Orthorhombic MoCoSi from first principles

The starting structure is that of VCoSi (Pnma), with V replaced by Mo.

How was it computed?
Structure relaxed by PBE in the program VASP. Relaxed separately: the machine-learned potential MACE-MPA-0.

Computing times, on virtual CPUs of a shared server
Method | k-points | One run
PBE (VASP) | 5×8×4 | 2.5 min on 2 CPUs
MACE-MPA-0 | n/a | under 1 s on 1 CPU
One run is the wall time to compute the 12-atom cell from scratch, at fixed geometry with those k-points, plus any analysis of its bands, orbitals and charges, which differs between methods.

The density of states is a broadened average over interpolated bands, and can be 20% or more from the value at the Fermi level itself. The properties listed below are for a state with no moment on Co.

Where are the atoms?
{"space_group": "Pnma (No. 62)", "abc_angstrom": [6.043, 3.625, 6.917], "angles": [90, 90, 90], "sites": [["Si", "4c", 0.2266, 0.75, 0.3769], ["Co", "4c", 0.1453, 0.25, 0.5597], ["Mo", "4c", 0.026, 0.25, 0.1727]]}

What does the calculation predict?
Formation energy (eV/atom): PBE gives −0.486, MACE-MPA-0 gives −0.515
Volume per atom (Å³): PBE gives 12.63, MACE-MPA-0 gives 12.34
Bulk modulus (GPa): PBE gives 243, MACE-MPA-0 gives 269
Density of states within 0.4 eV of E_F (states/eV per atom): PBE gives 0.83
Shear modulus (GPa): PBE gives 114, MACE-MPA-0 gives 116

It has no band gap in PBE, and the states at the Fermi level are mainly Mo d and Co d.

What is known of its stability?
At 0 K, MACE-MPA-0 finds no imaginary vibration in a supercell of 24 atoms.